Relaxed structures: Li4Mg2SiGe

In Li4Mg2SiGe, one Si atom in 4 was replaced by P or As. All runs used one cell of 32 atoms, in which the atoms and the lattice relaxed.

Li4Mg2SiGe (Cmm2), relaxed in r2SCAN:
{"group": "Cmm2", "cell": {"a": 9.005, "b": 9.007, "c": 6.368}, "sites": [["Ge", "4d", 0.2473, 0.5, 0.2527], ["Li", "2b", 0, 0.5, 0], ["Li", "2b", 0, 0.5, 0.4995], ["Li", "4c", 0.25, 0.25, 0.5006], ["Li", "4d", 0.226, 0.5, 0.7272], ["Li", "4e", 0, 0.2718, 0.273], ["Mg", "2a", 0, 0, 0.5016], ["Mg", "2a", 0, 0, 0.9987], ["Mg", "4c", 0.25, 0.25, 0.9987], ["Si", "4e", 0, 0.2522, 0.7478]]}

Li4Mg2SiGe (Cmm2), relaxed in PBEsol:
{"group": "Cmm2", "cell": {"a": 8.971, "b": 8.974, "c": 6.345}, "sites": [["Ge", "4d", 0.2465, 0.5, 0.2534], ["Li", "2b", 0, 0.5, 0.4999], ["Li", "2b", 0, 0.5, 0.9996], ["Li", "4c", 0.25, 0.25, 0.5011], ["Li", "4d", 0.2267, 0.5, 0.7281], ["Li", "4e", 0, 0.2709, 0.2723], ["Mg", "2a", 0, 0, 0.5018], ["Mg", "2a", 0, 0, 0.9984], ["Mg", "4c", 0.25, 0.25, 0.9985], ["Si", "4e", 0, 0.2532, 0.7468]]}

Li4Mg2SiGe (Cmm2), relaxed in r2SCAN+D3(BJ)-ATM:
{"group": "Cmm2", "cell": {"a": 8.938, "b": 8.94, "c": 6.321}, "sites": [["Ge", "4d", 0.2468, 0.5, 0.2532], ["Li", "2b", 0, 0.5, 0.4997], ["Li", "2b", 0, 0.5, 0.9999], ["Li", "4c", 0.25, 0.25, 0.5006], ["Li", "4d", 0.226, 0.5, 0.727], ["Li", "4e", 0, 0.2722, 0.2732], ["Mg", "2a", 0, 0, 0.5015], ["Mg", "2a", 0, 0, 0.9987], ["Mg", "4c", 0.25, 0.25, 0.9988], ["Si", "4e", 0, 0.2527, 0.7473]]}

Li4Mg2SiGe (Cmm2), relaxed in r2SCAN0:
{"group": "Cmm2", "cell": {"a": 8.98, "b": 8.983, "c": 6.351}, "sites": [["Ge", "4e", 0, 0.2533, 0.2533], ["Li", "2b", 0, 0.5, 0.4997], ["Li", "2b", 0, 0.5, 0], ["Li", "4c", 0.25, 0.25, 0.5004], ["Li", "4d", 0.2273, 0.5, 0.2735], ["Li", "4e", 0, 0.2742, 0.7267], ["Mg", "2a", 0, 0, 0.5011], ["Mg", "2a", 0, 0, 0.9991], ["Mg", "4c", 0.25, 0.25, 0.9989], ["Si", "4d", 0.2474, 0.5, 0.7473]]}

Li4Mg2SiGe (Cmm2), relaxed in HSE06:
{"group": "Cmm2", "cell": {"a": 8.995, "b": 8.997, "c": 6.361}, "sites": [["Ge", "4e", 0, 0.2536, 0.2535], ["Li", "2b", 0, 0.5, 0.4999], ["Li", "2b", 0, 0.5, 0.9996], ["Li", "4c", 0.25, 0.25, 0.501], ["Li", "4d", 0.2277, 0.5, 0.2737], ["Li", "4e", 0, 0.2746, 0.7268], ["Mg", "2a", 0, 0, 0.5017], ["Mg", "2a", 0, 0, 0.9986], ["Mg", "4c", 0.25, 0.25, 0.9983], ["Si", "4d", 0.247, 0.5, 0.7468]]}

P substituting for Si in Li4Mg2SiGe (Cmm2), 1 in 4, spin-polarized, relaxed in r2SCAN:
32
Lattice="0 -8.9937 0 -4.4974 4.4969 -6.3624 4.4955 4.4969 -6.3611" pbc="T T T"
Ge -0.012 2.283 -11.106
Ge -0.012 6.711 -11.106
Li 2.231 -2.227 -9.552
Li 2.231 2.227 -9.552
Li -0.029 4.497 -9.585
Li -2.254 -2.243 -9.522
Mg 0.004 0 -9.52
Li -2.254 2.243 -9.522
Li 0.068 -2.566 -8.11
Li 0.068 2.566 -8.11
P -2.276 0 -7.95
Si 2.287 0 -7.986
Si -2.203 4.497 -7.991
Si 2.231 4.497 -7.958
Mg -4.466 -4.497 -6.361
Li -0.035 -4.497 -6.351
Mg -2.254 -2.263 -6.384
Mg 2.238 -2.22 -6.361
Mg 0.016 0 -6.381
Mg 2.238 2.22 -6.361
Mg -2.254 2.263 -6.384
Li 2.055 -4.497 -4.753
Ge -0.017 -2.28 -4.746
Ge -0.017 2.28 -4.746
Li -2.005 -4.497 -4.581
Li 2.448 0 -4.617
Li -2.436 0 -4.526
Mg 0.026 0 -3.178
Li 0.055 -4.497 -3.139
Li -0.099 -6.607 -1.742
Li -0.099 -2.386 -1.742
Li -0.002 -4.497 -0.015

P substituting for Si in Li4Mg2SiGe (Cmm2), 1 in 4, spin-polarized, relaxed in PBEsol:
32
Lattice="0 -8.9654 0 -4.4799 4.4827 -6.3366 4.4806 4.4827 -6.3371" pbc="T T T"
Ge -0.006 2.284 -11.058
Ge -0.006 6.681 -11.058
Li -2.241 -2.242 -9.49
Li 2.231 -2.22 -9.511
Mg 0.004 0 -9.49
Li -2.241 2.242 -9.49
Li 2.231 2.22 -9.511
Li -0.029 4.483 -9.535
Li 0.064 -2.535 -8.069
Li 0.064 2.535 -8.069
Si 2.28 0 -7.959
Si -2.191 4.483 -7.96
P -2.274 0 -7.934
Si 2.216 4.483 -7.935
Mg -2.245 -2.253 -6.355
Mg -2.245 2.253 -6.355
Mg -4.453 -4.483 -6.335
Li -0.029 -4.483 -6.33
Mg 2.236 -2.217 -6.338
Mg 0.014 0 -6.35
Mg 2.236 2.217 -6.338
Li 2.052 -4.483 -4.716
Ge -0.013 -2.281 -4.726
Ge -0.013 2.281 -4.726
Li -2.017 -4.483 -4.58
Li 2.429 0 -4.61
Li -2.427 0 -4.515
Mg 0.023 0 -3.166
Li 0.04 -4.483 -3.135
Li -0.077 -6.582 -1.728
Li -0.077 -2.384 -1.728
Li -0.004 -4.483 -0.012

P substituting for Si in Li4Mg2SiGe (Cmm2), 1 in 4, spin-polarized, relaxed in r2SCAN+D3(BJ)-ATM:
32
Lattice="0 -8.9265 0 -4.4646 4.4633 -6.3146 4.4618 4.4633 -6.3127" pbc="T T T"
Ge -0.012 2.271 -11.018
Ge -0.012 6.656 -11.018
Li 2.214 -2.211 -9.479
Li 2.214 2.211 -9.479
Li -0.025 4.463 -9.507
Li -2.238 -2.227 -9.45
Mg 0.001 0 -9.449
Li -2.238 2.227 -9.45
Li 0.066 -2.543 -8.049
Li 0.066 2.543 -8.049
P -2.269 0 -7.898
Si 2.272 0 -7.929
Si -2.184 4.463 -7.933
Si 2.21 4.463 -7.901
Mg -4.435 -4.463 -6.313
Li -0.033 -4.463 -6.305
Mg -2.238 -2.245 -6.336
Mg 2.222 -2.204 -6.313
Mg 0.016 0 -6.331
Mg -2.238 2.245 -6.336
Mg 2.222 2.204 -6.313
Li 2.034 -4.463 -4.708
Ge -0.017 -2.267 -4.708
Ge -0.017 2.267 -4.708
Li 2.436 0 -4.58
Li -1.99 -4.463 -4.549
Li -2.421 0 -4.493
Mg 0.026 0 -3.155
Li 0.05 -4.463 -3.117
Li -0.094 -6.554 -1.731
Li -0.094 -2.373 -1.731
Li -0.002 -4.463 -0.016
